Relaxed structures: InAlAsSb

In InAlAsSb, every Sb atom was replaced by P or Bi. Each began in the structure of InAlAsSb, and the atoms and the lattice relaxed within its symmetry.

InAlAsBi (Pmm2), held on the lattice of InAlAsSb, relaxed in PBEsol (VASP):
{"group": "Pmm2", "cell": {"a": 4.3, "b": 4.342, "c": 6.106}, "sites": [["Al", "1a", 0, 0, 0.9753], ["As", "1c", 0.5, 0, 0.7687], ["Bi", "1b", 0, 0.5, 0.2302], ["In", "1d", 0.5, 0.5, 0.5258]]}
